Relaxed structures: MgAc2O4

In MgAc2O4, every Mg atom was replaced by Ca, Zn or Cd. Each began in the structure of MgAc2O4, and the atoms and the lattice relaxed within its symmetry.

MgAc2O4 (I4/mmm), relaxed in LDA (VASP):
{"group": "I4/mmm", "cell": {"a": 3.899, "c": 12.935}, "sites": [["Ac", "4e", 0, 0, 0.3637], ["Mg", "2a", 0, 0, 0], ["O", "4c", 0, 0.5, 0], ["O", "4e", 0, 0, 0.1728]]}

CaAc2O4 (I4/mmm), unstable to distortion according to a learned potential, relaxed in LDA (VASP):
{"group": "I4/mmm", "cell": {"a": 4.227, "c": 12.709}, "sites": [["Ac", "4e", 0, 0, 0.3647], ["Ca", "2a", 0, 0, 0], ["O", "4c", 0, 0.5, 0], ["O", "4e", 0, 0, 0.1835]]}

CaAc2O4 (I4/mmm), unstable to distortion according to a learned potential, relaxed in N12 (VASP):
{"group": "I4/mmm", "cell": {"a": 4.27, "c": 12.758}, "sites": [["Ac", "4e", 0, 0, 0.3641], ["Ca", "2a", 0, 0, 0], ["O", "4c", 0, 0.5, 0], ["O", "4e", 0, 0, 0.1851]]}

CaAc2O4 (I4/mmm), unstable to distortion according to a learned potential, relaxed in HSE06 (our DFT code):
{"group": "I4/mmm", "cell": {"a": 4.292, "c": 12.854}, "sites": [["Ac", "4e", 0, 0, 0.3641], ["Ca", "2a", 0, 0, 0], ["O", "4c", 0, 0.5, 0], ["O", "4e", 0, 0, 0.1852]]}

ZnAc2O4 (I4/mmm), unstable to distortion according to a learned potential, relaxed in LDA (VASP):
{"group": "I4/mmm", "cell": {"a": 3.902, "c": 13.109}, "sites": [["Ac", "4e", 0, 0, 0.3636], ["O", "4c", 0, 0.5, 0], ["O", "4e", 0, 0, 0.1772], ["Zn", "2a", 0, 0, 0]]}

ZnAc2O4 (I4/mmm), unstable to distortion according to a learned potential, relaxed in N12 (VASP):
{"group": "I4/mmm", "cell": {"a": 3.937, "c": 13.165}, "sites": [["Ac", "4e", 0, 0, 0.3634], ["O", "4c", 0, 0.5, 0], ["O", "4e", 0, 0, 0.1783], ["Zn", "2a", 0, 0, 0]]}

CdAc2O4 (I4/mmm), unstable to distortion according to a learned potential, relaxed in PBEsol (our DFT code):
{"group": "I4/mmm", "cell": {"a": 4.21, "c": 12.975}, "sites": [["Ac", "4e", 0, 0, 0.3642], ["Cd", "2a", 0, 0, 0], ["O", "4c", 0, 0.5, 0], ["O", "4e", 0, 0, 0.1861]]}

CdAc2O4 (I4/mmm), unstable to distortion according to a learned potential, relaxed in LDA (VASP):
{"group": "I4/mmm", "cell": {"a": 4.184, "c": 12.883}, "sites": [["Ac", "4e", 0, 0, 0.3645], ["Cd", "2a", 0, 0, 0], ["O", "4c", 0, 0.5, 0], ["O", "4e", 0, 0, 0.1855]]}

CdAc2O4 (I4/mmm), unstable to distortion according to a learned potential, relaxed in HSE06 (our DFT code):
{"group": "I4/mmm", "cell": {"a": 4.232, "c": 13.03}, "sites": [["Ac", "4e", 0, 0, 0.3638], ["Cd", "2a", 0, 0, 0], ["O", "4c", 0, 0.5, 0], ["O", "4e", 0, 0, 0.1866]]}

CdAc2O4 (I4/mmm), held on the lattice of MgAc2O4, relaxed in r2SCAN (our DFT code):
{"group": "I4/mmm", "cell": {"a": 3.955, "c": 13.144}, "sites": [["Ac", "4e", 0, 0, 0.362], ["Cd", "2a", 0, 0, 0], ["O", "4c", 0, 0.5, 0], ["O", "4e", 0, 0, 0.1834]]}

CdAc2O4 (I4/mmm), held on the lattice of MgAc2O4, relaxed in LDA (VASP):
{"group": "I4/mmm", "cell": {"a": 3.899, "c": 12.935}, "sites": [["Ac", "4e", 0, 0, 0.3614], ["Cd", "2a", 0, 0, 0], ["O", "4c", 0, 0.5, 0], ["O", "4e", 0, 0, 0.1826]]}

CdAc2O4 (I4/mmm), held on the lattice of MgAc2O4, relaxed in N12 (VASP):
{"group": "I4/mmm", "cell": {"a": 3.917, "c": 13.03}, "sites": [["Ac", "4e", 0, 0, 0.3617], ["Cd", "2a", 0, 0, 0], ["O", "4c", 0, 0.5, 0], ["O", "4e", 0, 0, 0.1841]]}

CdAc2O4 (I4/mmm), held on the lattice of MgAc2O4, relaxed in HSE06 (our DFT code):
{"group": "I4/mmm", "cell": {"a": 3.945, "c": 13.088}, "sites": [["Ac", "4e", 0, 0, 0.3627], ["Cd", "2a", 0, 0, 0], ["O", "4c", 0, 0.5, 0], ["O", "4e", 0, 0, 0.184]]}
